Relaxed structures: Sb2Te3

The amount of As in Sb2Te3 was varied, by putting it in place of one Te atom (6-fold site) in cells of 35, 20 and 10 atoms. In each cell the atoms and the lattice relaxed.

As substituting for Te (6-fold site) in Sb2Te3 (R-3m), 4.76% As, relaxed in PBE+D3(BJ) (VASP):
{"group": "R-3", "cell": {"a": 11.229, "c": 30.002}, "sites": [["As", "3a", 0, 0, 0], ["Sb", "6c", 0, 0, 0.4009], ["Sb", "18f", 0.0453, 0.8188, 0.0607], ["Sb", "18f", 0.0503, 0.81, 0.2671], ["Te", "6c", 0, 0, 0.21], ["Te", "18f", 0.0411, 0.8008, 0.4549], ["Te", "18f", 0.0472, 0.8105, 0.6666], ["Te", "18f", 0.0473, 0.8111, 0.8784]]}

As substituting for Te (6-fold site) in Sb2Te3 (R-3m), 8.33% As, relaxed in PBE+D3(BJ) (VASP) (doubtful):
{"group": "R-3m", "cell": {"a": 8.419, "c": 29.771}, "sites": [["As", "3a", 0, 0, 0], ["Sb", "6c", 0, 0, 0.4016], ["Sb", "18h", 0.0137, 0.5069, 0.6042], ["Te", "6c", 0, 0, 0.2137], ["Te", "9e", 0, 0.5, 0], ["Te", "18h", 0.0052, 0.5026, 0.7914]]}

As substituting for Te (6-fold site) in Sb2Te3 (R-3m), 16.7% As, relaxed in PBE+D3(BJ) (VASP):
10
Lattice="-4.1629 0 0 2.0814 -3.6052 0 0 2.4035 19.572" pbc="T T T"
As 0 0 0
Sb -2.081 -1.202 1.639
Te 0 -2.403 3.482
Te 0 0 5.972
Sb -2.081 -1.202 7.76
Te -2.081 1.202 9.786
Sb 0 0 11.813
Te -2.081 -1.202 13.6
Te -2.081 1.202 16.09
Sb 0 0 17.933
